Trigonal Hf2Pt3S5Se5 from first principles

Hf2Pt3S5Se5 was built from Ti2Pt3S5Se5 (P3m1; itself made from PtSe2 by substitution) by replacing Ti by Hf.

Structure relaxed by r2SCAN+D3(BJ) in the program VASP. Also run on that structure: the hybrid HSE06+D3(BJ) (VASP). Relaxed separately: rev-vdW-DF2 (VASP).

Computing times, on virtual CPUs of a shared Intel Xeon server
Method | k-points | One run
r2SCAN+D3(BJ) (VASP) | 11×11×1 | not given
r2SCAN+D3(BJ) (GPAW) | 11×11×1 | 4.8 min on 6 CPUs
rev-vdW-DF2 (VASP) | 11×11×1 | not given
MS-B86bl (VASP) | 11×11×1 | not given
LAK (VASP) | 11×11×1 | not given
HSE06+D3(BJ) (VASP) | 10×10×1 | not given
One run is the wall time to compute the 15-atom cell from scratch, at fixed geometry with those k-points, plus any analysis of its bands, orbitals and charges, which differs between methods. HSE06+D3(BJ) (VASP) takes its exact exchange from every second k-point along each axis.

Spin-orbit coupling is left out of the properties listed below, though the crystal holds Pt. The formation energy's elemental references include the S8 molecule. The density of states is a broadened average over interpolated bands, and can be 20% or more from the value at the Fermi level itself.

data_Hf2Pt3S5Se5
_symmetry_space_group_name_H-M 'P3m1'
_symmetry_Int_Tables_number 156
_cell_length_a 3.65
_cell_length_b 3.65
_cell_length_c 27.712
_cell_angle_alpha 90
_cell_angle_beta 90
_cell_angle_gamma 120
loop_
_atom_site_label
_atom_site_fract_x
_atom_site_fract_y
_atom_site_fract_z
S1 0.3333 0.6667 0.0364
S2 0.6667 0.3333 0.56
S3 0.6667 0.3333 0.7463
S4 0.6667 0.3333 0.9338
S5 0.3333 0.6667 0.8308
Hf1 0 0 0.9852
Hf2 0 0 0.2037
Se1 0.6667 0.3333 0.1461
Se2 0.6667 0.3333 0.3698
Se3 0.3333 0.6667 0.2612
Se4 0.3333 0.6667 0.4664
Se5 0.3333 0.6667 0.6506
Pt1 0 0 0.4184
Pt2 0 0 0.6031
Pt3 0 0 0.7884

Band gap (eV): r2SCAN+D3(BJ) gives 0.16, HSE06+D3(BJ) gives 0.36, rev-vdW-DF2 gives 0.00
Formation energy (eV/atom): r2SCAN+D3(BJ) gives −0.965, rev-vdW-DF2 gives −0.860
Volume per atom (Å³): r2SCAN+D3(BJ) gives 21.31, rev-vdW-DF2 gives 21.09
Density of states within 0.4 eV of E_F (states/eV per atom): rev-vdW-DF2 gives 0.21